Relaxed structures: ScN

In ScN, one Sc atom in 16 was replaced by Pd or Re. All runs used one cell of 32 atoms, in which the atoms and the lattice relaxed.

ScN (Fm-3m), relaxed in vdW-DF3-opt1 (Quantum ESPRESSO):
{"group": "Fm-3m", "cell": {"a": 4.474}, "sites": [["N", "4b", 0, 0, 0.5], ["Sc", "4a", 0, 0, 0]]}

Pd substituting for Sc in ScN (Fm-3m), 1 in 16, relaxed in r2SCAN (our DFT code):
{"group": "Im-3m", "cell": {"a": 8.978}, "sites": [["N", "8c", 0.25, 0.25, 0.25], ["N", "12d", 0, 0.25, 0.5], ["N", "12e", 0, 0, 0.2555], ["Pd", "2a", 0, 0, 0], ["Sc", "6b", 0, 0, 0.5], ["Sc", "24h", 0, 0.2492, 0.2492]]}

Pd substituting for Sc in ScN (Fm-3m), 1 in 16, relaxed in PBEsol (our DFT code):
{"group": "Im-3m", "cell": {"a": 8.913}, "sites": [["N", "8c", 0.25, 0.25, 0.25], ["N", "12d", 0, 0.25, 0.5], ["N", "12e", 0, 0, 0.2554], ["Pd", "2a", 0, 0, 0], ["Sc", "6b", 0, 0, 0.5], ["Sc", "24h", 0, 0.2492, 0.2492]]}

Pd substituting for Sc in ScN (Fm-3m), 1 in 16, relaxed in vdW-DF3-opt1 (Quantum ESPRESSO):
{"group": "Im-3m", "cell": {"a": 8.933}, "sites": [["N", "8c", 0.25, 0.25, 0.25], ["N", "12d", 0, 0.25, 0.5], ["N", "12e", 0, 0, 0.2561], ["Pd", "2a", 0, 0, 0], ["Sc", "6b", 0, 0, 0.5], ["Sc", "24h", 0, 0.2492, 0.2492]]}

Pd substituting for Sc in ScN (Fm-3m), 1 in 16, relaxed in HSE06 (our DFT code):
{"group": "Im-3m", "cell": {"a": 8.957}, "sites": [["N", "8c", 0.25, 0.25, 0.25], ["N", "12d", 0, 0.25, 0.5], ["N", "12e", 0, 0, 0.255], ["Pd", "2a", 0, 0, 0], ["Sc", "6b", 0, 0, 0.5], ["Sc", "24h", 0, 0.2491, 0.2491]]}

Re substituting for Sc in ScN (Fm-3m), 1 in 16, spin-polarized, relaxed in r2SCAN (our DFT code):
{"group": "Im-3m", "cell": {"a": 8.947}, "sites": [["N", "8c", 0.25, 0.25, 0.25], ["N", "12d", 0, 0.25, 0.5], ["N", "12e", 0, 0, 0.2451], ["Re", "2a", 0, 0, 0], ["Sc", "6b", 0, 0, 0.5], ["Sc", "24h", 0, 0.2495, 0.2495]]}

Re substituting for Sc in ScN (Fm-3m), 1 in 16, spin-polarized, relaxed in PBEsol (our DFT code):
{"group": "Im-3m", "cell": {"a": 8.879}, "sites": [["N", "8c", 0.25, 0.25, 0.25], ["N", "12d", 0, 0.25, 0.5], ["N", "12e", 0, 0, 0.2443], ["Re", "2a", 0, 0, 0], ["Sc", "6b", 0, 0, 0.5], ["Sc", "24h", 0, 0.2495, 0.2495]]}

Re substituting for Sc in ScN (Fm-3m), 1 in 16, spin-polarized, relaxed in HSE06 (VASP):
{"group": "Im-3m", "cell": {"a": 8.945}, "sites": [["N", "8c", 0.25, 0.25, 0.25], ["N", "12d", 0, 0.25, 0.5], ["N", "12e", 0, 0, 0.2454], ["Re", "2a", 0, 0, 0], ["Sc", "6b", 0, 0, 0.5], ["Sc", "24h", 0, 0.2494, 0.2494]]}
